Trigonal Ba3NiS4 from first principles

This crystal was derived from Ba3NiO4 (R-3c) by replacing O by S.

Method
PBEsol: plane-wave DFT (VASP), gave the structure
HSE06: hybrid DFT (Quantum ESPRESSO), at the PBEsol geometry
PBEsol+U: local-orbital DFT (SIESTA; U = 5 eV on Ni 3d), at the PBEsol geometry

Computing times, on virtual CPUs of a shared AMD EPYC server
Method | k-points | One run
PBEsol (VASP) | 4×4×4 | not given
PBEsol+U (SIESTA) | 4×4×4 | not given
r2SCAN (Quantum ESPRESSO) | 4×4×4 | 36 min on 16 CPUs
SCAN+rVV10 (VASP) | 4×4×4 | not given
HSE06 (Quantum ESPRESSO) | 2×2×2 | 3.6 h on 16 CPUs
One run is the wall time to compute the 16-atom cell from scratch, at fixed geometry with those k-points, plus any analysis of its bands, orbitals and charges, which differs between methods.

The formation energy's elemental references include the S8 molecule. Bulk Ba3NiS4 was computed with parallel spins. At its relaxed geometry under PBEsol, one antiparallel start ends within 15 meV per magnetic atom, so the true order is left open.

Structure
The crystal is trigonal (R-3c). Its primitive cell in POSCAR format:
Ba3NiS4
1.0
4.4744 2.5833 6.2903
-4.4744 2.5833 6.2903
0 -5.1666 6.2903
S Ni Ba
8 2 6
Direct
0 0 0
0.5 0.5 0.5
0.0115 0.4885 0.25
0.9885 0.5115 0.75
0.25 0.0115 0.4885
0.75 0.9885 0.5115
0.4885 0.25 0.0115
0.5115 0.75 0.9885
0.25 0.25 0.25
0.75 0.75 0.75
0.6545 0.8455 0.25
0.3455 0.1545 0.75
0.25 0.6545 0.8455
0.75 0.3455 0.1545
0.8455 0.25 0.6545
0.1545 0.75 0.3455

Properties
Band gap (eV): PBEsol gives 0.18, HSE06 gives 1.73, PBEsol+U gives 0.94
Formation energy (eV/atom): PBEsol gives −1.623
Spin moment per atom (μB): PBEsol gives 0.25, HSE06 gives 0.25, PBEsol+U gives 0.25
Volume per atom (Å³): PBEsol gives 27.27

The PBEsol gap is so narrow that the bands may be crossed or inverted. Hartree-Fock in the program VASP has no result, as it failed a test of convergence. PBEsol+DMFT in the program w2dynamics has no result, as its self-consistent loop didn't settle.